SnTaS2Se2 (Cm)

This crystal was modelled from HfTaS2Se2 (Cm; itself made from HfS2 by substitution) by replacing Hf by Sn.

We optimised the atoms and lattice with plane-wave rVV10 in our DFT code, keeping the symmetry. For comparison we relaxed it with r2SCAN+rVV10 (our DFT code).

Computing times, on virtual CPUs of a shared AMD EPYC server
Method | k-points | One run
rVV10 (our DFT code) | 10×7×10 | 1.9 min on 1 CPU
r2SCAN+rVV10 (our DFT code) | 10×7×10 | 1.7 min on 1 CPU
HSE06 (our DFT code) | 8×6×8 | 76 s on 8 CPUs
RPA@r2SCAN (VASP) | n/a | not given
One run is the wall time to compute the 6-atom cell from scratch, at fixed geometry with those k-points, plus any analysis of its bands, orbitals and charges, which differs between methods. The RPA's time for a cell covers about twenty starts of its program, on the primitive cell and several k-meshes, which count as one run.

The formation energy's elemental references include the S8 molecule. The density of states is a broadened average over interpolated bands, and can be 20% or more from the value at the Fermi level itself. The geometry comes from the rVV10 functional, which tends to make lattice constants too large, by up to about 3%.

The crystal is monoclinic (Cm). Its primitive cell in POSCAR format:
SnTaS2Se2
1.0
0 3.703 0
-3.1304 0 6.0478
3.6393 -1.8515 5.7565
S Se Sn Ta
2 2 1 1
Direct
0.1264 0.5273 0.2528
0.6225 0.0694 0.245
0.3687 0.9233 0.7374
0.8734 0.488 0.7467
0.9844 0.0223 0.9687
0.5246 0.4697 0.0493

Formation energy (eV/atom): rVV10 gives −0.663, r2SCAN+rVV10 gives −0.768
Volume per atom (Å³): rVV10 gives 24.71, r2SCAN+rVV10 gives 23.81
Bulk modulus (GPa): rVV10 gives 33, r2SCAN+rVV10 gives 33
Density of states at E_F (states/eV per atom): rVV10 gives 0.34, r2SCAN+rVV10 gives 0.35
Shear modulus (GPa): rVV10 gives 19, r2SCAN+rVV10 gives 22
Highest phonon at Γ (cm⁻¹): rVV10 gives 330, r2SCAN+rVV10 gives 333

It has no band gap in rVV10, and the states at the Fermi level are mainly Ta d and Se p. It has none in HSE06 either.

At 0 K, rVV10 finds no imaginary vibration at the zone centre. The RPA's numerical error is about 5 meV per atom in a crystal with a clear gap and 15 in one without, or at times three times that, so it doesn't resolve smaller differences. In RPA@r2SCAN (VASP), at the rVV10 geometry and so with some strain energy, this crystal's formation energy from the elements is −0.706 eV/atom.